Relaxed structures: ZnSiN2

One point defect at a time was put into ZnSiN2: N vacancy (next to 1 Si); Zn interstitial. The perfect cell has 36 atoms. Its lattice was held, and the atoms relaxed.

A neutral N vacancy (next to 1 Si) in ZnSiN2 (P3m1), 36-atom cell, spin-polarized, relaxed in PBE (Quantum ESPRESSO):
{"group": "R3m", "cell": {"a": 9.211, "c": 15.797}, "sites": [["N", "3a", 0, 0, 0.553], ["N", "3a", 0, 0, 0.8872], ["N", "9b", 0.1078, 0.5539, 0.0365], ["N", "9b", 0.1095, 0.5548, 0.6989], ["N", "9b", 0.11, 0.555, 0.3657], ["N", "18c", 0.0026, 0.326, 0.22], ["Si", "3a", 0, 0, 0.3276], ["Si", "3a", 0, 0, 0.658], ["Si", "3a", 0, 0, 0.9933], ["Si", "18c", 0.0021, 0.3349, 0.9925], ["Zn", "9b", 0.0947, 0.1895, 0.1726], ["Zn", "9b", 0.1083, 0.5541, 0.1702], ["Zn", "9b", 0.1107, 0.5554, 0.5012]]}

A neutral Zn interstitial in ZnSiN2 (P3m1), 36-atom cell, relaxed in PBE (Quantum ESPRESSO):
37
Lattice="-5.2658 -5.3177 0 5.2658 -2.6589 -4.6053 5.2658 -2.6589 4.6053" pbc="T T T"
Zn 2.567 -7.149 -3.16
N 3.418 -5.392 -3.199
N 0.502 -7.118 -3.066
Si 5.132 -7.938 -1.59
N 3.481 -7.788 -1.58
N 0.454 -4.464 -1.592
Zn 2.691 -4.495 -1.645
N 3.55 -2.748 -1.472
Si 5.204 -2.631 -1.405
N 6.074 -4.023 -0.828
Zn 2.822 -9.163 -0.519
N 0.451 -1.793 -0.21
Zn 7.833 -7.139 -0.096
N -1.887 -5.361 -0.102
Si -0.221 -5.349 -0.051
Zn 2.605 -1.824 -0.063
N 5.768 -7.073 -0.022
N 0.49 -6.977 0.049
Zn 2.586 -6.839 0.023
Si 10.398 -5.385 0.006
N 3.55 -5.219 -0.046
N 8.747 -5.451 0.141
Si 5.204 -5.218 0.089
Si -0.18 -2.784 1.318
N 3.419 -8.049 1.409
N 0.451 -4.603 1.413
Si 5.109 -8.005 1.486
Zn 2.605 -4.46 1.459
N 3.466 -2.638 1.57
Si 5.125 -2.631 1.583
N 5.756 -4.446 1.657
Zn 7.851 -4.537 1.764
Zn 1.764 -2.231 2.276
Zn 2.566 -7.142 2.981
N 3.378 -5.384 2.982
Si 5.045 -5.346 3.018
N 0.47 -7.076 3.096
